Relaxed structures: Bi2VAsO8

In Bi2VAsO8, every As atom was replaced by P or Sb. Each began in the structure of Bi2VAsO8, and the atoms and the lattice relaxed within its symmetry.

Bi2VSbO8 (I-4), held on the lattice of Bi2VAsO8, relaxed in PBE (Quantum ESPRESSO):
{"group": "I-4", "cell": {"a": 5.167, "c": 11.822}, "sites": [["Bi", "2a", 0, 0, 0], ["Bi", "2c", 0, 0.5, 0.25], ["O", "8g", 0.1591, 0.7679, 0.4194], ["O", "8g", 0.1611, 0.2312, 0.8345], ["Sb", "2d", 0, 0.5, 0.75], ["V", "2b", 0, 0, 0.5]]}
